Co2Pt3Al5 (Cmmm)

This crystal was modelled from Co2Ni3Al5 (Cmmm; itself made from NiAl by substitution) by replacing Ni by Pt.

PBEsol: plane-wave DFT, gave the structure
PET-OMat-S: machine-learned potential, relaxed for itself
r2SCAN: meta-GGA DFT, at the PBEsol geometry

Computing times, on virtual CPUs of a shared Intel Xeon (Granite Rapids) server
Method | k-points | One run
PBEsol | 11×8×8 | 2.8 min on 6 CPUs
r2SCAN | 11×8×8 | 2.1 min on 8 CPUs
PET-OMat-S | n/a | under 1 s on 1 CPU
One run is the wall time to compute the 10-atom cell from scratch, at fixed geometry with those k-points, plus any analysis of its bands, orbitals and charges, which differs between methods.

A machine-learned potential finds that this structure, once disturbed, distorts and gains at least 6 meV per atom. The density of states is a broadened average over interpolated bands, and can be 20% or more from the value at the Fermi level itself. The spins were started parallel, and another order may lie lower.

data_Co2Pt3Al5
_symmetry_space_group_name_H-M 'Cmmm'
_symmetry_Int_Tables_number 65
_cell_length_a 4.152
_cell_length_b 20.708
_cell_length_c 3.072
_cell_angle_alpha 90
_cell_angle_beta 90
_cell_angle_gamma 90
loop_
_atom_site_label
_atom_site_fract_x
_atom_site_fract_y
_atom_site_fract_z
Al1 0 0.5 0.5
Al2 0 0.107 0.5
Al3 0 0.2934 0.5
Co1 0 0.2009 0
Pt1 0 0.3953 0
Pt2 0 0 0

At 0 K, PET-OMat-S finds it unstable against strain.

Formation energy (eV/atom): PBEsol gives −0.776, PET-OMat-S gives −0.779
Spin moment per atom (μB): PBEsol gives 0.13, r2SCAN gives 0.22
Volume per atom (Å³): PBEsol gives 13.21, PET-OMat-S gives 13.61
Density of states at E_F (states/eV per atom): PBEsol gives 0.50, r2SCAN gives 0.31

It has no band gap in PBEsol, and the states at the Fermi level are mainly Co d and Pt d. The force field EAM has no result, as it relaxes the crystal to another structure.